Relaxed structures: ScAuAg

A uniaxial stress strained ScAuAg along [110]. Positive strain is tensile. The atoms and the rest of the lattice relaxed, so that the only stress is the imposed one.

ScAuAg (I4mm), relaxed in OFR2 (VASP):
{"group": "I4mm", "cell": {"a": 3.516, "c": 8.744}, "sites": [["Ag", "2a", 0, 0, 0.6716], ["Au", "2a", 0, 0, 0.3419], ["Sc", "2a", 0, 0, 0.0002]]}

ScAuAg (I4mm), relaxed in r2SCAN+SOC (our DFT code):
{"group": "I4mm", "cell": {"a": 3.534, "c": 8.796}, "sites": [["Ag", "2a", 0, 0, 0.6717], ["Au", "2a", 0, 0, 0.3425], ["Sc", "2a", 0, 0, 0.9994]]}

ScAuAg (I4mm), relaxed in HSE12s (our DFT code):
{"group": "I4mm", "cell": {"a": 3.548, "c": 8.87}, "sites": [["Ag", "2a", 0, 0, 0.6717], ["Au", "2a", 0, 0, 0.3426], ["Sc", "2a", 0, 0, 0.9994]]}

ScAuAg (I4mm), -2% uniaxial strain along [110], relaxed in r2SCAN (our DFT code):
{"group": "Fmm2", "cell": {"a": 4.904, "b": 5.002, "c": 8.896}, "sites": [["Ag", "4a", 0, 0, 0.3285], ["Au", "4a", 0, 0, 0.6574], ["Sc", "4a", 0, 0, 0.0004]]}

ScAuAg (I4mm), -2% uniaxial strain along [110], relaxed in PBEsol (our DFT code):
{"group": "Fmm2", "cell": {"a": 4.86, "b": 4.956, "c": 8.811}, "sites": [["Ag", "4a", 0, 0, 0.3286], ["Au", "4a", 0, 0, 0.658], ["Sc", "4a", 0, 0, 0.9998]]}

ScAuAg (I4mm), -2% uniaxial strain along [110], relaxed in LDA (VASP):
{"group": "Fmm2", "cell": {"a": 4.815, "b": 4.912, "c": 8.714}, "sites": [["Ag", "4a", 0, 0, 0.3286], ["Au", "4a", 0, 0, 0.6583], ["Sc", "4a", 0, 0, 0.9994]]}

ScAuAg (I4mm), -2% uniaxial strain along [110], relaxed in OFR2 (VASP):
{"group": "Fmm2", "cell": {"a": 4.872, "b": 4.97, "c": 8.826}, "sites": [["Ag", "4a", 0, 0, 0.3285], ["Au", "4a", 0, 0, 0.6579], ["Sc", "4a", 0, 0, 0.9999]]}

ScAuAg (I4mm), -2% uniaxial strain along [110], relaxed in r2SCAN+SOC (our DFT code):
{"group": "Fmm2", "cell": {"a": 4.898, "b": 4.997, "c": 8.876}, "sites": [["Ag", "4a", 0, 0, 0.3283], ["Au", "4a", 0, 0, 0.6573], ["Sc", "4a", 0, 0, 0.0007]]}

ScAuAg (I4mm), -2% uniaxial strain along [110], relaxed in HSE06 (our DFT code):
{"group": "Fmm2", "cell": {"a": 4.915, "b": 5.017, "c": 8.913}, "sites": [["Ag", "4a", 0, 0, 0.3285], ["Au", "4a", 0, 0, 0.6573], ["Sc", "4a", 0, 0, 0.0005]]}

ScAuAg (I4mm), -2% uniaxial strain along [110], relaxed in HSE12s (our DFT code):
{"group": "Fmm2", "cell": {"a": 4.917, "b": 5.02, "c": 8.939}, "sites": [["Ag", "4a", 0, 0, 0.3283], ["Au", "4a", 0, 0, 0.6574], ["Sc", "4a", 0, 0, 0.0006]]}

ScAuAg (I4mm), -1% uniaxial strain along [110], relaxed in r2SCAN (our DFT code):
{"group": "Fmm2", "cell": {"a": 4.955, "b": 5.004, "c": 8.852}, "sites": [["Ag", "4a", 0, 0, 0.3285], ["Au", "4a", 0, 0, 0.6575], ["Sc", "4a", 0, 0, 0.0003]]}

ScAuAg (I4mm), -1% uniaxial strain along [110], relaxed in PBEsol (our DFT code):
{"group": "Fmm2", "cell": {"a": 4.909, "b": 4.958, "c": 8.768}, "sites": [["Ag", "4a", 0, 0, 0.3285], ["Au", "4a", 0, 0, 0.6581], ["Sc", "4a", 0, 0, 0.9997]]}

ScAuAg (I4mm), -1% uniaxial strain along [110], relaxed in LDA (VASP):
{"group": "Fmm2", "cell": {"a": 4.864, "b": 4.913, "c": 8.672}, "sites": [["Ag", "4a", 0, 0, 0.3286], ["Au", "4a", 0, 0, 0.6584], ["Sc", "4a", 0, 0, 0.9994]]}

ScAuAg (I4mm), -1% uniaxial strain along [110], relaxed in OFR2 (VASP):
{"group": "Fmm2", "cell": {"a": 4.922, "b": 4.971, "c": 8.782}, "sites": [["Ag", "4a", 0, 0, 0.3285], ["Au", "4a", 0, 0, 0.658], ["Sc", "4a", 0, 0, 0.9999]]}

ScAuAg (I4mm), -1% uniaxial strain along [110], relaxed in r2SCAN+SOC (our DFT code):
{"group": "Fmm2", "cell": {"a": 4.948, "b": 4.998, "c": 8.834}, "sites": [["Ag", "4a", 0, 0, 0.3283], ["Au", "4a", 0, 0, 0.6574], ["Sc", "4a", 0, 0, 0.0006]]}

ScAuAg (I4mm), -1% uniaxial strain along [110], relaxed in HSE06 (our DFT code):
{"group": "Fmm2", "cell": {"a": 4.965, "b": 5.016, "c": 8.877}, "sites": [["Ag", "4a", 0, 0, 0.3285], ["Au", "4a", 0, 0, 0.6574], ["Sc", "4a", 0, 0, 0.0005]]}

ScAuAg (I4mm), -1% uniaxial strain along [110], relaxed in HSE12s (our DFT code):
{"group": "Fmm2", "cell": {"a": 4.968, "b": 5.019, "c": 8.902}, "sites": [["Ag", "4a", 0, 0, 0.3283], ["Au", "4a", 0, 0, 0.6574], ["Sc", "4a", 0, 0, 0.0006]]}

ScAuAg (I4mm), +1% uniaxial strain along [110], relaxed in r2SCAN (our DFT code):
{"group": "Fmm2", "cell": {"a": 5.005, "b": 5.055, "c": 8.779}, "sites": [["Ag", "4a", 0, 0, 0.6716], ["Au", "4a", 0, 0, 0.3424], ["Sc", "4a", 0, 0, 0.9998]]}

ScAuAg (I4mm), +1% uniaxial strain along [110], relaxed in PBEsol (our DFT code):
{"group": "Fmm2", "cell": {"a": 4.959, "b": 5.009, "c": 8.697}, "sites": [["Ag", "4a", 0, 0, 0.6716], ["Au", "4a", 0, 0, 0.3418], ["Sc", "4a", 0, 0, 0.0003]]}

ScAuAg (I4mm), +1% uniaxial strain along [110], relaxed in LDA (VASP):
{"group": "Fmm2", "cell": {"a": 4.913, "b": 4.963, "c": 8.601}, "sites": [["Ag", "4a", 0, 0, 0.6716], ["Au", "4a", 0, 0, 0.3414], ["Sc", "4a", 0, 0, 0.0007]]}

ScAuAg (I4mm), +1% uniaxial strain along [110], relaxed in OFR2 (VASP):
{"group": "Fmm2", "cell": {"a": 4.971, "b": 5.021, "c": 8.71}, "sites": [["Ag", "4a", 0, 0, 0.6716], ["Au", "4a", 0, 0, 0.3419], ["Sc", "4a", 0, 0, 0.0002]]}

ScAuAg (I4mm), +1% uniaxial strain along [110], relaxed in r2SCAN+SOC (our DFT code):
{"group": "Fmm2", "cell": {"a": 4.998, "b": 5.048, "c": 8.762}, "sites": [["Ag", "4a", 0, 0, 0.6718], ["Au", "4a", 0, 0, 0.3425], ["Sc", "4a", 0, 0, 0.9995]]}

ScAuAg (I4mm), +1% uniaxial strain along [110], relaxed in HSE06 (our DFT code):
{"group": "Fmm2", "cell": {"a": 5.013, "b": 5.065, "c": 8.816}, "sites": [["Ag", "4a", 0, 0, 0.6715], ["Au", "4a", 0, 0, 0.3425], ["Sc", "4a", 0, 0, 0.9996]]}

ScAuAg (I4mm), +1% uniaxial strain along [110], relaxed in HSE12s (our DFT code):
{"group": "Fmm2", "cell": {"a": 5.016, "b": 5.068, "c": 8.841}, "sites": [["Ag", "4a", 0, 0, 0.6717], ["Au", "4a", 0, 0, 0.3426], ["Sc", "4a", 0, 0, 0.9995]]}

ScAuAg (I4mm), +2% uniaxial strain along [110], relaxed in r2SCAN (our DFT code):
{"group": "Fmm2", "cell": {"a": 5.004, "b": 5.105, "c": 8.748}, "sites": [["Ag", "4a", 0, 0, 0.6716], ["Au", "4a", 0, 0, 0.3423], ["Sc", "4a", 0, 0, 0.9998]]}

ScAuAg (I4mm), +2% uniaxial strain along [110], relaxed in PBEsol (our DFT code):
{"group": "Fmm2", "cell": {"a": 4.958, "b": 5.058, "c": 8.667}, "sites": [["Ag", "4a", 0, 0, 0.6716], ["Au", "4a", 0, 0, 0.3417], ["Sc", "4a", 0, 0, 0.0004]]}

ScAuAg (I4mm), +2% uniaxial strain along [110], relaxed in LDA (VASP):
{"group": "Fmm2", "cell": {"a": 4.913, "b": 5.012, "c": 8.571}, "sites": [["Ag", "4a", 0, 0, 0.6716], ["Au", "4a", 0, 0, 0.3414], ["Sc", "4a", 0, 0, 0.0007]]}

ScAuAg (I4mm), +2% uniaxial strain along [110], relaxed in OFR2 (VASP):
{"group": "Fmm2", "cell": {"a": 4.97, "b": 5.071, "c": 8.68}, "sites": [["Ag", "4a", 0, 0, 0.6716], ["Au", "4a", 0, 0, 0.3418], ["Sc", "4a", 0, 0, 0.0003]]}

ScAuAg (I4mm), +2% uniaxial strain along [110], relaxed in r2SCAN+SOC (our DFT code):
{"group": "Fmm2", "cell": {"a": 4.997, "b": 5.098, "c": 8.732}, "sites": [["Ag", "4a", 0, 0, 0.6718], ["Au", "4a", 0, 0, 0.3424], ["Sc", "4a", 0, 0, 0.9995]]}

ScAuAg (I4mm), +2% uniaxial strain along [110], relaxed in HSE06 (our DFT code):
{"group": "Fmm2", "cell": {"a": 5.012, "b": 5.115, "c": 8.79}, "sites": [["Ag", "4a", 0, 0, 0.6715], ["Au", "4a", 0, 0, 0.3425], ["Sc", "4a", 0, 0, 0.9997]]}

ScAuAg (I4mm), +2% uniaxial strain along [110], relaxed in HSE12s (our DFT code):
{"group": "Fmm2", "cell": {"a": 5.015, "b": 5.118, "c": 8.815}, "sites": [["Ag", "4a", 0, 0, 0.6716], ["Au", "4a", 0, 0, 0.3425], ["Sc", "4a", 0, 0, 0.9995]]}

ScAuAg (I4mm), +2% uniaxial strain along [110], other dimensions held, relaxed in r2SCAN (our DFT code):
{"group": "Fmm2", "cell": {"a": 5.005, "b": 5.105, "c": 8.813}, "sites": [["Ag", "4a", 0, 0, 0.6716], ["Au", "4a", 0, 0, 0.3426], ["Sc", "4a", 0, 0, 0.9995]]}

ScAuAg (I4mm), +2% uniaxial strain along [110], other dimensions held, relaxed in PBEsol (our DFT code):
{"group": "Fmm2", "cell": {"a": 4.959, "b": 5.058, "c": 8.73}, "sites": [["Ag", "4a", 0, 0, 0.6716], ["Au", "4a", 0, 0, 0.342], ["Sc", "4a", 0, 0, 0.0001]]}

ScAuAg (I4mm), +2% uniaxial strain along [110], other dimensions held, relaxed in LDA (VASP):
{"group": "Fmm2", "cell": {"a": 4.913, "b": 5.012, "c": 8.634}, "sites": [["Ag", "4a", 0, 0, 0.6716], ["Au", "4a", 0, 0, 0.3416], ["Sc", "4a", 0, 0, 0.0005]]}

ScAuAg (I4mm), +2% uniaxial strain along [110], other dimensions held, relaxed in OFR2 (VASP):
{"group": "Fmm2", "cell": {"a": 4.972, "b": 5.071, "c": 8.744}, "sites": [["Ag", "4a", 0, 0, 0.6716], ["Au", "4a", 0, 0, 0.3421], ["Sc", "4a", 0, 0, 0]]}

ScAuAg (I4mm), +2% uniaxial strain along [110], other dimensions held, relaxed in r2SCAN+SOC (our DFT code):
{"group": "Fmm2", "cell": {"a": 4.998, "b": 5.098, "c": 8.796}, "sites": [["Ag", "4a", 0, 0, 0.6718], ["Au", "4a", 0, 0, 0.3427], ["Sc", "4a", 0, 0, 0.9992]]}

ScAuAg (I4mm), +2% uniaxial strain along [110], other dimensions held, relaxed in HSE06 (our DFT code):
{"group": "Fmm2", "cell": {"a": 5.015, "b": 5.115, "c": 8.844}, "sites": [["Ag", "4a", 0, 0, 0.6715], ["Au", "4a", 0, 0, 0.3428], ["Sc", "4a", 0, 0, 0.9994]]}

ScAuAg (I4mm), +2% uniaxial strain along [110], other dimensions held, relaxed in HSE12s (our DFT code):
{"group": "Fmm2", "cell": {"a": 5.018, "b": 5.118, "c": 8.87}, "sites": [["Ag", "4a", 0, 0, 0.6716], ["Au", "4a", 0, 0, 0.3428], ["Sc", "4a", 0, 0, 0.9993]]}
